Relaxed structures: In2GaYN4

Hydrostatic pressure was applied to In2GaYN4. The atoms and the lattice relaxed at each pressure.

In2GaYN4 (Pm), relaxed in optB88-vdW (SIESTA):
{"group": "Pm", "cell": {"a": 5.611, "b": 3.564, "c": 6.257, "beta": 90.39}, "sites": [["Ga", "1a", 0.5044, 0, 0.6623], ["In", "1a", 0.9997, 0, 0.3448], ["In", "1b", 0.0016, 0.5, 0.8232], ["N", "1a", 0.1488, 0, 0.6688], ["N", "1a", 0.608, 0, 0.3612], ["N", "1b", 0.103, 0.5, 0.1641], ["N", "1b", 0.6074, 0.5, 0.8088], ["Y", "1b", 0.5072, 0.5, 0.1668]]}

In2GaYN4 (Pm), at 1.5 GPa, relaxed in r2SCAN (VASP):
{"group": "Pm", "cell": {"a": 5.494, "b": 3.506, "c": 6.184, "beta": 90.45}, "sites": [["Ga", "1a", 0.5049, 0, 0.6626], ["In", "1a", 0.0014, 0, 0.3463], ["In", "1b", 0.0027, 0.5, 0.823], ["N", "1a", 0.1486, 0, 0.6691], ["N", "1a", 0.6089, 0, 0.3646], ["N", "1b", 0.0968, 0.5, 0.1636], ["N", "1b", 0.6074, 0.5, 0.8049], ["Y", "1b", 0.5094, 0.5, 0.1659]]}

In2GaYN4 (Pm), at 1.5 GPa, relaxed in PBEsol (Quantum ESPRESSO):
{"group": "Pm", "cell": {"a": 5.474, "b": 3.493, "c": 6.165, "beta": 90.48}, "sites": [["Ga", "1a", 0.5052, 0, 0.6633], ["In", "1a", 0.0014, 0, 0.3456], ["In", "1b", 0.0022, 0.5, 0.8229], ["N", "1a", 0.1484, 0, 0.6687], ["N", "1a", 0.6083, 0, 0.3643], ["N", "1b", 0.0985, 0.5, 0.1632], ["N", "1b", 0.6067, 0.5, 0.806], ["Y", "1b", 0.5093, 0.5, 0.166]]}

In2GaYN4 (Pm), at 1.5 GPa, relaxed in optB88-vdW (SIESTA):
{"group": "Pm", "cell": {"a": 5.579, "b": 3.549, "c": 6.24, "beta": 90.42}, "sites": [["Ga", "1a", 0.5047, 0, 0.6626], ["In", "1a", 0.0004, 0, 0.3451], ["In", "1b", 0.0016, 0.5, 0.8231], ["N", "1a", 0.1486, 0, 0.6688], ["N", "1a", 0.6076, 0, 0.3617], ["N", "1b", 0.1023, 0.5, 0.1638], ["N", "1b", 0.6069, 0.5, 0.8084], ["Y", "1b", 0.5078, 0.5, 0.1665]]}

In2GaYN4 (Pm), at 3 GPa, relaxed in r2SCAN (VASP):
{"group": "Pm", "cell": {"a": 5.468, "b": 3.494, "c": 6.172, "beta": 90.48}, "sites": [["Ga", "1a", 0.505, 0, 0.6628], ["In", "1a", 0.002, 0, 0.3465], ["In", "1b", 0.0029, 0.5, 0.8231], ["N", "1a", 0.1483, 0, 0.6692], ["N", "1a", 0.6086, 0, 0.3649], ["N", "1b", 0.0963, 0.5, 0.1633], ["N", "1b", 0.6069, 0.5, 0.8047], ["Y", "1b", 0.51, 0.5, 0.1655]]}

In2GaYN4 (Pm), at 3 GPa, relaxed in PBEsol (Quantum ESPRESSO):
{"group": "Pm", "cell": {"a": 5.447, "b": 3.481, "c": 6.152, "beta": 90.5}, "sites": [["Ga", "1a", 0.5055, 0, 0.6635], ["In", "1a", 0.002, 0, 0.3458], ["In", "1b", 0.0024, 0.5, 0.823], ["N", "1a", 0.1481, 0, 0.6688], ["N", "1a", 0.6079, 0, 0.3646], ["N", "1b", 0.0979, 0.5, 0.1629], ["N", "1b", 0.6063, 0.5, 0.8058], ["Y", "1b", 0.51, 0.5, 0.1657]]}

In2GaYN4 (Pm), at 3 GPa, relaxed in optB88-vdW (SIESTA):
{"group": "Pm", "cell": {"a": 5.552, "b": 3.535, "c": 6.223, "beta": 90.46}, "sites": [["Ga", "1a", 0.505, 0, 0.6628], ["In", "1a", 0.0008, 0, 0.3452], ["In", "1b", 0.0016, 0.5, 0.823], ["N", "1a", 0.1485, 0, 0.669], ["N", "1a", 0.6074, 0, 0.3621], ["N", "1b", 0.1018, 0.5, 0.1635], ["N", "1b", 0.6065, 0.5, 0.8082], ["Y", "1b", 0.5084, 0.5, 0.1662]]}

In2GaYN4 (Pm), at 6 GPa, relaxed in r2SCAN (VASP):
{"group": "Pm", "cell": {"a": 5.417, "b": 3.473, "c": 6.15, "beta": 90.52}, "sites": [["Ga", "1a", 0.5058, 0, 0.6633], ["In", "1a", 0.0031, 0, 0.3468], ["In", "1b", 0.0034, 0.5, 0.8231], ["N", "1a", 0.1478, 0, 0.6693], ["N", "1a", 0.6077, 0, 0.3654], ["N", "1b", 0.095, 0.5, 0.1629], ["N", "1b", 0.606, 0.5, 0.8044], ["Y", "1b", 0.5112, 0.5, 0.1649]]}

In2GaYN4 (Pm), at 6 GPa, relaxed in PBEsol (Quantum ESPRESSO):
{"group": "Pm", "cell": {"a": 5.393, "b": 3.459, "c": 6.131, "beta": 90.54}, "sites": [["Ga", "1a", 0.5061, 0, 0.664], ["In", "1a", 0.0032, 0, 0.3461], ["In", "1b", 0.0029, 0.5, 0.823], ["N", "1a", 0.1475, 0, 0.6688], ["N", "1a", 0.607, 0, 0.3652], ["N", "1b", 0.0966, 0.5, 0.1624], ["N", "1b", 0.6052, 0.5, 0.8055], ["Y", "1b", 0.5114, 0.5, 0.1651]]}

In2GaYN4 (Pm), at 6 GPa, relaxed in optB88-vdW (SIESTA):
{"group": "Pm", "cell": {"a": 5.495, "b": 3.509, "c": 6.196, "beta": 90.51}, "sites": [["Ga", "1a", 0.5056, 0, 0.6634], ["In", "1a", 0.0018, 0, 0.3455], ["In", "1b", 0.0019, 0.5, 0.823], ["N", "1a", 0.1482, 0, 0.669], ["N", "1a", 0.6067, 0, 0.3629], ["N", "1b", 0.1005, 0.5, 0.1629], ["N", "1b", 0.6056, 0.5, 0.8077], ["Y", "1b", 0.5097, 0.5, 0.1656]]}
